Relaxed structures: TiMo3S5Se3

One point defect at a time was put into TiMo3S5Se3: Se-on-S antisite (site 2 of 5); S vacancy (site 4 of 5); S-on-Mo antisite (site 2 of 3). The perfect cell has 24 atoms. Its lattice was held, and the atoms relaxed.

TiMo3S5Se3 (Cm), relaxed in r2SCAN+D3(BJ):
{"group": "Cm", "cell": {"a": 25.421, "b": 3.248, "c": 5.667, "beta": 102.77}, "sites": [["Mo", "2a", 0.1243, 0.5, 0.9679], ["Mo", "2a", 0.3723, 0.5, 0.5385], ["Mo", "2a", 0.3723, 0, 0.0383], ["S", "2a", 0.0614, 0.5, 0.2292], ["S", "2a", 0.0649, 0, 0.7334], ["S", "2a", 0.1863, 0.5, 0.3553], ["S", "2a", 0.3116, 0, 0.6452], ["S", "2a", 0.3117, 0.5, 0.1456], ["Se", "2a", 0.191, 0, 0.8615], ["Se", "2a", 0.4401, 0.5, 0.2728], ["Se", "2a", 0.4403, 0, 0.7728], ["Ti", "2a", 0.1237, 0, 0.4395]]}

TiMo3S5Se3 (Cm), relaxed in rVV10:
{"group": "Cm", "cell": {"a": 25.626, "b": 3.297, "c": 5.751, "beta": 102.82}, "sites": [["Mo", "2a", 0.128, 0.5, 0.9622], ["Mo", "2a", 0.128, 0, 0.4619], ["Mo", "2a", 0.3757, 0, 0.0329], ["S", "2a", 0.1888, 0, 0.8549], ["S", "2a", 0.1889, 0.5, 0.3554], ["S", "2a", 0.3137, 0, 0.644], ["S", "2a", 0.4353, 0.5, 0.2672], ["S", "2a", 0.4388, 0, 0.7709], ["Se", "2a", 0.0591, 0.5, 0.2269], ["Se", "2a", 0.0592, 0, 0.7269], ["Se", "2a", 0.308, 0.5, 0.1378], ["Ti", "2a", 0.3765, 0.5, 0.5589]]}

TiMo3S5Se3 (Cm), relaxed in r2SCAN+D3(BJ)-ATM:
{"group": "Cm", "cell": {"a": 25.664, "b": 3.253, "c": 5.675, "beta": 102.65}, "sites": [["Mo", "2a", 0.1243, 0.5, 0.9678], ["Mo", "2a", 0.3723, 0.5, 0.5387], ["Mo", "2a", 0.3723, 0, 0.0384], ["S", "2a", 0.0621, 0.5, 0.2296], ["S", "2a", 0.0656, 0, 0.7341], ["S", "2a", 0.1857, 0.5, 0.3545], ["S", "2a", 0.3122, 0, 0.646], ["S", "2a", 0.3123, 0.5, 0.1464], ["Se", "2a", 0.1904, 0, 0.8609], ["Se", "2a", 0.4395, 0.5, 0.2722], ["Se", "2a", 0.4396, 0, 0.7722], ["Ti", "2a", 0.1237, 0, 0.4393]]}

A neutral Se-on-S antisite (site 2 of 5) in TiMo3S5Se3 (Cm), 24-atom cell, relaxed in r2SCAN+D3(BJ):
24
Lattice="0 6.4964 0 1.1414 3.2482 -5.5504 -12.7082 -1.6241 0.2545" pbc="T T T"
Mo -2.083 4.9 -5.323
Mo -2.083 8.092 -5.323
Se -3.866 3.248 -4.683
Se -3.911 6.496 -4.677
Se -10.288 3.252 -4.066
Se -10.288 6.493 -4.065
Se -0.698 3.248 -4.016
S -0.84 6.496 -4.041
S -7.168 3.247 -3.421
S -7.169 6.497 -3.42
Mo -8.833 1.624 -2.799
Mo -8.829 4.872 -2.797
Ti -2.686 3.248 -2.36
Ti -2.675 6.496 -2.384
S -4.366 1.623 -1.882
S -4.367 4.873 -1.882
Se -10.858 1.624 -1.285
Se -10.86 4.872 -1.289
S -1.328 1.626 -1.25
S -1.329 4.87 -1.25
S -7.739 1.624 -0.649
S -7.738 4.873 -0.647
Mo -9.4 -0.001 -0.022
Mo -9.4 3.249 -0.022

A neutral Se-on-S antisite (site 2 of 5) in TiMo3S5Se3 (Cm), 24-atom cell, relaxed in rVV10:
24
Lattice="0 6.5941 0 1.1565 3.297 -5.6335 -12.8101 -1.6485 0.2718" pbc="T T T"
Mo -2.094 4.979 -5.396
Mo -2.094 8.21 -5.396
Se -3.908 3.297 -4.748
Se -3.96 6.594 -4.742
Se -10.383 3.301 -4.117
Se -0.684 3.297 -4.069
Se -10.383 6.59 -4.117
S -0.834 6.594 -4.094
S -7.209 3.296 -3.463
S -7.211 6.595 -3.462
Mo -8.896 1.649 -2.83
Mo -8.891 4.945 -2.828
Ti -2.704 3.297 -2.395
Ti -2.686 6.594 -2.422
S -4.401 1.646 -1.907
S -4.401 4.948 -1.907
Se -10.96 1.648 -1.294
S -1.331 1.651 -1.267
Se -10.963 4.945 -1.299
S -1.331 4.944 -1.266
S -7.789 1.648 -0.65
S -7.787 4.946 -0.648
Mo -9.471 -0.001 -0.011
Mo -9.471 3.298 -0.011

A neutral Se-on-S antisite (site 2 of 5) in TiMo3S5Se3 (Cm), 24-atom cell, relaxed in r2SCAN+D3(BJ)-ATM:
24
Lattice="0 6.5059 0 1.1426 3.2529 -5.5592 -12.83 -1.6265 0.2325" pbc="T T T"
Mo -2.112 4.908 -5.336
Mo -2.112 8.104 -5.336
Se -3.896 3.253 -4.695
Se -3.942 6.506 -4.689
Se -10.379 3.256 -4.088
Se -10.379 6.503 -4.088
S -0.87 6.506 -4.054
Se -0.725 3.253 -4.029
S -7.258 3.252 -3.444
S -7.26 6.507 -3.444
Mo -8.924 1.627 -2.821
Mo -8.92 4.879 -2.819
Ti -2.714 3.253 -2.369
Ti -2.705 6.506 -2.393
S -4.396 1.626 -1.889
S -4.396 4.88 -1.889
Se -10.949 1.627 -1.304
S -1.358 1.628 -1.257
Se -10.951 4.879 -1.308
S -1.358 4.878 -1.256
S -7.83 1.626 -0.668
S -7.829 4.88 -0.666
Mo -9.492 0 -0.039
Mo -9.492 3.253 -0.039

A neutral S vacancy (site 4 of 5) in TiMo3S5Se3 (Cm), 24-atom cell, relaxed in r2SCAN+D3(BJ):
23
Lattice="0 6.4964 0 1.1414 3.2482 -5.5504 -12.7082 -1.6241 0.2545" pbc="T T T"
Mo -2.045 4.873 -5.321
Mo -2.053 8.12 -5.322
Se -3.871 3.253 -4.699
Se -3.871 6.492 -4.698
Se -10.307 3.219 -4.069
Se -10.307 6.524 -4.069
S -0.813 3.247 -4.049
S -0.812 6.498 -4.049
S -7.201 3.259 -3.404
S -7.201 6.484 -3.404
Mo -8.846 1.624 -2.775
Mo -8.866 4.872 -2.787
Ti -2.646 3.249 -2.389
Ti -2.642 6.496 -2.388
S -4.327 1.624 -1.889
S -4.335 4.873 -1.888
Se -10.834 1.624 -1.27
S -1.299 1.626 -1.257
S -1.301 4.871 -1.255
Se -10.886 4.872 -1.242
S -7.768 4.872 -0.651
Mo -9.413 0.01 -0.013
Mo -9.413 3.237 -0.013

A neutral S vacancy (site 4 of 5) in TiMo3S5Se3 (Cm), 24-atom cell, relaxed in rVV10:
23
Lattice="0 6.5941 0 1.1565 3.297 -5.6335 -12.8101 -1.6485 0.2718" pbc="T T T"
Mo -2.059 4.947 -5.392
Mo -2.065 8.242 -5.393
Se -3.922 3.302 -4.77
Se -3.922 6.59 -4.768
Se -10.401 3.27 -4.116
S -0.809 3.296 -4.106
Se -10.401 6.62 -4.116
S -0.807 6.596 -4.106
S -7.24 3.307 -3.442
S -7.24 6.583 -3.442
Mo -8.906 1.648 -2.803
Mo -8.926 4.945 -2.815
Ti -2.658 3.298 -2.434
Ti -2.653 6.593 -2.433
S -4.358 1.648 -1.918
S -4.366 4.947 -1.917
Se -10.932 1.648 -1.276
S -1.302 1.65 -1.274
Se -10.986 4.945 -1.251
S -1.305 4.944 -1.273
S -7.816 4.945 -0.648
Mo -9.482 0.01 0.001
Mo -9.482 3.286 0.001

A neutral S vacancy (site 4 of 5) in TiMo3S5Se3 (Cm), 24-atom cell, relaxed in r2SCAN+D3(BJ)-ATM:
23
Lattice="0 6.5059 0 1.1426 3.2529 -5.5592 -12.83 -1.6265 0.2325" pbc="T T T"
Mo -2.075 4.88 -5.336
Mo -2.081 8.132 -5.337
Se -3.9 3.257 -4.711
Se -3.9 6.503 -4.711
Se -10.402 3.225 -4.092
S -0.841 3.252 -4.063
Se -10.402 6.533 -4.092
S -0.84 6.507 -4.063
S -7.295 3.264 -3.427
S -7.295 6.494 -3.427
Mo -8.941 1.626 -2.798
Mo -8.96 4.879 -2.808
Ti -2.671 3.254 -2.397
Ti -2.668 6.505 -2.397
S -4.354 1.626 -1.898
S -4.361 4.88 -1.897
Se -10.928 1.626 -1.288
S -1.326 1.628 -1.264
Se -10.981 4.879 -1.26
S -1.329 4.879 -1.263
S -7.863 4.879 -0.669
Mo -9.509 0.01 -0.029
Mo -9.509 3.243 -0.029

A neutral S-on-Mo antisite (site 2 of 3) in TiMo3S5Se3 (Cm), 24-atom cell, relaxed in r2SCAN+D3(BJ):
24
Lattice="0 6.4964 0 1.1414 3.2482 -5.5504 -12.7082 -1.6241 0.2545" pbc="T T T"
Mo -2.072 4.871 -5.302
Mo -2.069 8.122 -5.302
Se -3.884 3.247 -4.678
Se -3.889 6.498 -4.676
Se -10.46 3.568 -4.149
Se -10.46 6.176 -4.149
S -0.832 3.249 -4.031
S -0.861 6.496 -4.014
S -7.123 3.343 -3.434
S -7.123 6.401 -3.433
S -8.097 1.623 -2.779
Mo -8.871 4.872 -2.692
Ti -2.663 3.249 -2.373
Ti -2.676 6.496 -2.366
S -4.354 1.63 -1.87
S -4.351 4.867 -1.867
Se -10.852 1.624 -1.474
S -1.326 1.625 -1.236
Se -10.931 4.872 -1.22
S -1.323 4.872 -1.236
S -7.75 1.624 -0.606
S -7.847 4.872 -0.568
Mo -9.495 0.06 -0.05
Mo -9.494 3.188 -0.05

A neutral S-on-Mo antisite (site 2 of 3) in TiMo3S5Se3 (Cm), 24-atom cell, relaxed in rVV10 (doubtful: this method may have relaxed the cell to another structure than the given one):
24
Lattice="0 6.5941 0 1.1565 3.297 -5.6335 -12.8101 -1.6485 0.2718" pbc="T T T"
Mo -2.069 4.942 -5.389
Mo -2.062 8.244 -5.39
Se -3.919 3.289 -4.764
Se -3.918 6.6 -4.762
Se -10.507 3.328 -4.137
S -0.822 3.298 -4.101
Se -10.507 6.565 -4.138
S -0.82 6.592 -4.1
S -7.171 3.417 -3.504
S -7.171 6.476 -3.503
Mo -9.019 4.946 -2.854
S -8.071 1.649 -2.657
Ti -2.667 3.296 -2.433
Ti -2.664 6.593 -2.431
S -4.371 1.649 -1.915
S -4.365 4.944 -1.912
Se -11.045 1.649 -1.336
S -1.318 1.647 -1.266
Se -11.067 4.946 -1.3
S -1.311 4.945 -1.268
S -7.96 4.946 -0.661
S -7.795 1.649 -0.498
Mo -9.611 0.033 -0.01
Mo -9.611 3.265 -0.01

A neutral S-on-Mo antisite (site 2 of 3) in TiMo3S5Se3 (Cm), 24-atom cell, relaxed in r2SCAN+D3(BJ)-ATM:
24
Lattice="0 6.5059 0 1.1426 3.2529 -5.5592 -12.83 -1.6265 0.2325" pbc="T T T"
Mo -2.099 4.878 -5.32
Mo -2.097 8.134 -5.321
Se -3.913 3.252 -4.695
Se -3.918 6.507 -4.694
Se -10.558 3.594 -4.168
Se -10.558 6.164 -4.168
S -0.858 3.253 -4.048
S -0.886 6.505 -4.032
S -7.215 3.349 -3.45
S -7.214 6.41 -3.449
S -8.192 1.626 -2.811
Mo -8.96 4.879 -2.703
Ti -2.69 3.253 -2.386
Ti -2.703 6.506 -2.38
S -4.382 1.632 -1.883
S -4.378 4.874 -1.88
Se -10.946 1.627 -1.488
S -1.352 1.627 -1.247
Se -11.025 4.879 -1.227
S -1.35 4.879 -1.247
S -7.846 1.626 -0.621
S -7.937 4.88 -0.575
Mo -9.587 0.061 -0.063
Mo -9.587 3.192 -0.063
